Crystal record: Ru2CuAl (P2/m)

This crystal was built from Ni2CuAl (P2/m; itself made from Cu by substitution) by replacing Ni by Ru.

Method
VASP relaxed the cell in r2SCAN, with PBE PAW potentials (Al, Cu, Ru_pv), a 500 eV cutoff, Gaussian smearing of 0.1 eV. That geometry also served for RPA@r2SCAN (VASP). A copy was also relaxed with the machine-learned potential MACE-MPA-0.

Computing times, on virtual CPUs of a shared Intel Xeon server
Method | k-points | One run
r2SCAN (VASP) | 9×13×9 | 4.7 min on 2 CPUs
LAK (VASP) | 9×13×9 | 11 min on 1 CPU
OFR2 (VASP) | 9×13×9 | 4.5 min on 1 CPU
RPA@r2SCAN (VASP) | n/a | 68 min on 16 CPUs
MACE-MPA-0 | n/a | under 1 s on 1 CPU
One run is the wall time to compute the 4-atom cell from scratch, at fixed geometry with those k-points, plus any analysis of its bands, orbitals and charges, which differs between methods. The RPA's time for a cell covers about twenty starts of its program, on the primitive cell and several k-meshes, which count as one run.

In a related crystal, the mean Fermi velocity still moved on a denser k-mesh. The RPA's numerical error is about 5 meV per atom in a crystal with a clear gap and 15 in one without, or at times three times that, so it doesn't resolve smaller differences. The Fermi velocity is from interpolated bands, which at times puts it 10 to 20% too low. The density of states is a broadened average over interpolated bands, and can be 20% or more from the value at the Fermi level itself.

Structure
The crystal is monoclinic (P2/m). Its primitive cell in extended XYZ format, in Å:
4
Lattice="4.5884 0 0.1079 0 2.7606 0 -1.4235 0 4.1559" pbc="T T T"
Al -0.712 1.38 2.078
Ru 0 0 0
Ru 2.294 1.38 0.054
Cu 1.582 0 2.132

Properties
Formation energy (eV/atom): r2SCAN gives −0.070, RPA@r2SCAN gives −0.052, MACE-MPA-0 gives −0.074
Volume per atom (Å³): r2SCAN gives 13.27, MACE-MPA-0 gives 13.58
Bulk modulus (GPa): MACE-MPA-0 gives 202
Density of states at E_F (states/eV per atom): r2SCAN gives 0.92
Mean Fermi velocity (10⁵ m/s): r2SCAN gives 3.0

It has no band gap in r2SCAN, and the states at the Fermi level are mainly Ru d.

Stability
At 0 K, MACE-MPA-0 finds no imaginary vibration in a supercell of 64 atoms.